Relaxed structures: RhPt

Films of RhPt with (11-20) faces were cut to different thicknesses. Each has the bulk's composition, and bare surfaces. Indices refer to the conventional cell of the ordered crystal (R-3m). On the cubic axes of the simpler crystal in which Rh and Pt aren't told apart, (11-20) is of the type {110}. The in-plane lattice was held at the bulk's, and all atoms relaxed.

The (11-20) surface of RhPt (R-3m), 5.4 Å film, relaxed in PBEsol (Quantum ESPRESSO):
8
Lattice="4.707 0 0 -1.5772 4.4479 0 0 0 17.0873" pbc="T T F"
Pt 2.354 0 6.571
Rh -0.789 2.224 6.688
Rh 0 0 7.752
Pt 1.565 2.224 7.779
Pt 2.354 0 9.308
Rh -0.789 2.224 9.336
Rh 0 0 10.399
Pt 1.565 2.224 10.516
